Relaxed structures: TiSn2TaSe8

One point defect at a time was put into TiSn2TaSe8: Se vacancy (site 1 of 4); Sn-on-Se antisite (site 3 of 4); Sn interstitial. The perfect cell has 24 atoms. Its lattice was held, and the atoms relaxed.

TiSn2TaSe8 (C2/m), relaxed in r2SCAN+D3(BJ):
{"group": "C2/m", "cell": {"a": 25.527, "b": 3.678, "c": 6.376, "beta": 104.38}, "sites": [["Se", "4i", 0.0605, 0.5, 0.8936], ["Se", "4i", 0.0617, 0, 0.3942], ["Se", "4i", 0.1844, 0, 0.8517], ["Se", "4i", 0.1845, 0.5, 0.3511], ["Sn", "4i", 0.2499, 0.5, 0.7499], ["Ta", "2d", 0, 0.5, 0.5], ["Ti", "2a", 0, 0, 0]]}

TiSn2TaSe8 (C2/m), relaxed in rVV10:
{"group": "C2/m", "cell": {"a": 25.45, "b": 3.749, "c": 6.503, "beta": 104.75}, "sites": [["Se", "4i", 0.0615, 0.5, 0.8946], ["Se", "4i", 0.0629, 0, 0.3955], ["Se", "4i", 0.1822, 0, 0.8497], ["Se", "4i", 0.1824, 0.5, 0.3487], ["Sn", "4i", 0.2498, 0.5, 0.7498], ["Ta", "2d", 0, 0.5, 0.5], ["Ti", "2a", 0, 0, 0]]}

A neutral Se vacancy (site 1 of 4) in TiSn2TaSe8 (C2/m), 24-atom cell, relaxed in r2SCAN+D3(BJ):
23
Lattice="0 7.3557 0 1.5885 -3.6779 -6.1748 -12.772 -1.8389 0.0237" pbc="T T T"
Se -3.241 1.838 -5.897
Se -9.96 -3.683 -4.784
Se -9.958 0.006 -4.783
Sn -5.207 -1.839 -4.636
Se -0.385 -0.004 -4.545
Se -0.392 3.682 -4.542
Sn -5.74 1.839 -4.408
Se -3.926 -0.012 -3.158
Se -3.926 3.69 -3.158
Ta -11.957 -3.675 -3.094
Ta -11.964 -0.002 -3.107
Se -7.267 -1.839 -2.963
Se -10.741 -1.837 -1.694
Se -10.741 1.837 -1.707
Sn -5.815 -0.141 -1.39
Se -1.153 1.842 -1.437
Sn -5.816 3.818 -1.391
Se -1.155 5.514 -1.433
Se -8.068 0.108 -0.091
Se -4.634 1.839 -0.089
Se -8.069 3.57 -0.091
Ti -12.739 -1.841 -0.018
Ti -12.72 1.841 -0.021

A neutral Se vacancy (site 1 of 4) in TiSn2TaSe8 (C2/m), 24-atom cell, relaxed in rVV10:
23
Lattice="0 7.4985 0 1.6187 -3.7492 -6.2985 -12.7303 -1.8746 0.0974" pbc="T T T"
Se -3.148 1.873 -5.946
Se -9.87 -3.754 -4.817
Se -9.867 0.005 -4.814
Sn -5.177 -1.875 -4.676
Se -0.379 -0.006 -4.641
Se -0.387 3.755 -4.639
Sn -5.79 1.875 -4.473
Se -3.865 0.017 -3.196
Ta 0.813 1.871 -3.206
Se -3.866 3.733 -3.195
Ta -11.899 -3.745 -3.079
Se -7.278 -1.873 -2.97
Se -10.667 -1.871 -1.666
Se -10.669 1.871 -1.683
Se -1.16 1.877 -1.468
Se -1.166 5.621 -1.466
Sn -5.759 -0.146 -1.356
Sn -5.761 3.894 -1.357
Se -8.095 0.123 -0.074
Se -8.097 3.626 -0.073
Ti -12.688 -1.88 0.048
Ti -12.666 1.88 0.04
Se -4.559 1.875 -0.02

A neutral Sn-on-Se antisite (site 3 of 4) in TiSn2TaSe8 (C2/m), 24-atom cell, relaxed in r2SCAN+D3(BJ):
24
Lattice="0 7.3557 0 1.5885 -3.6779 -6.1748 -12.772 -1.8389 0.0237" pbc="T T T"
Ti 1.529 -0.002 -6.163
Ti 1.539 3.668 -6.169
Sn -7.133 -2.692 -5.553
Se -10.088 -3.683 -4.746
Se -10.037 -0.007 -4.744
Sn -4.513 -2.142 -4.573
Se -0.482 0.007 -4.495
Sn -4.902 1.478 -4.484
Se -0.46 3.674 -4.489
Se -7.175 2.056 -3.457
Ta 0.714 -1.801 -3.07
Ta 0.76 1.824 -3.084
Se -7.521 -1.869 -2.977
Se -3.632 3.405 -3.004
Se -3.899 -0.249 -2.909
Se -10.824 1.849 -1.668
Se -10.809 -1.837 -1.633
Sn -6.004 3.68 -1.638
Sn -6.345 0.061 -1.506
Se -1.194 1.823 -1.383
Se -1.242 5.504 -1.382
Se -4.44 1.921 -0.268
Se -4.76 5.552 -0.123
Se -8.081 3.642 0.006

A neutral Sn-on-Se antisite (site 3 of 4) in TiSn2TaSe8 (C2/m), 24-atom cell, relaxed in rVV10:
24
Lattice="0 7.4985 0 1.6187 -3.7492 -6.2985 -12.7303 -1.8746 0.0974" pbc="T T T"
Ti 1.563 -0.017 -6.286
Sn -7.112 -2.722 -5.61
Se -10.03 -3.782 -4.776
Se -9.955 -0.024 -4.773
Sn -4.428 -2.165 -4.611
Se -0.491 -0.011 -4.592
Se -0.459 3.726 -4.58
Sn -4.828 1.518 -4.525
Se -7.18 2.109 -3.513
Ta 0.766 1.836 -3.171
Ta 0.722 -1.827 -3.119
Se -7.546 -1.886 -2.999
Se -3.549 3.482 -3.011
Se -3.807 -0.238 -2.901
Se -10.761 1.87 -1.652
Se -10.739 -1.889 -1.599
Sn -5.996 3.765 -1.63
Sn -6.323 0.084 -1.504
Se -1.195 1.842 -1.409
Se -1.261 5.588 -1.408
Se -4.366 1.97 -0.238
Se -4.689 5.681 -0.095
Ti -0.062 7.462 -0.005
Se -8.116 3.741 0.055

A neutral Sn interstitial in TiSn2TaSe8 (C2/m), 24-atom cell, relaxed in r2SCAN+D3(BJ):
25
Lattice="0 7.3557 0 1.5885 -3.6779 -6.1748 -12.772 -1.8389 0.0237" pbc="T T T"
Se -9.87 -3.705 -4.84
Se -9.871 0.014 -4.835
Se -0.425 3.672 -4.776
Sn -5.489 -1.817 -4.724
Sn -5.422 1.829 -4.704
Se -0.112 -0.006 -4.453
Se -4.102 -0.005 -3.283
Se -4.059 3.704 -3.348
Ta -11.837 0.349 -3.194
Ta -11.837 3.319 -3.194
Se -7.546 -1.855 -3.064
Se -7.507 1.867 -3.075
Se -10.847 -1.846 -1.838
Sn -6.261 0.004 -1.686
Se -10.505 1.833 -1.615
Sn -6.227 3.689 -1.635
Se -1.013 1.801 -1.531
Se -1.014 5.538 -1.529
Sn -2.883 3.665 -0.69
Se -4.91 1.769 -0.152
Se -4.88 5.607 -0.163
Ti -12.527 1.83 -0.095
Se -8.312 -0.028 0.015
Se -8.303 3.716 0.011
Ti -12.589 5.511 -0.016

A neutral Sn interstitial in TiSn2TaSe8 (C2/m), 24-atom cell, relaxed in rVV10:
25
Lattice="0 7.4985 0 1.6187 -3.7492 -6.2985 -12.7303 -1.8746 0.0974" pbc="T T T"
Se -6.688 -3.789 -6.234
Se -6.708 0.056 -6.233
Se -9.81 -3.766 -4.873
Se -9.816 -0.001 -4.868
Se -0.413 3.744 -4.871
Sn -5.448 -1.84 -4.774
Sn -5.336 1.859 -4.741
Se -0.106 -0.008 -4.516
Se -3.918 3.792 -3.402
Se -3.989 -0.013 -3.295
Ta -11.793 0.354 -3.178
Ta -11.792 3.383 -3.176
Se -7.567 -1.886 -3.099
Se -7.507 1.902 -3.121
Se -10.759 -1.884 -1.792
Sn -6.238 0.006 -1.703
Se -1.027 1.799 -1.584
Se -10.45 1.865 -1.568
Sn -6.231 3.763 -1.634
Se -1.027 5.676 -1.58
Sn -2.945 3.729 -0.691
Se -4.82 1.749 -0.081
Ti -12.539 1.862 -0.06
Se -4.772 5.774 -0.101
Ti -12.524 5.617 0.047
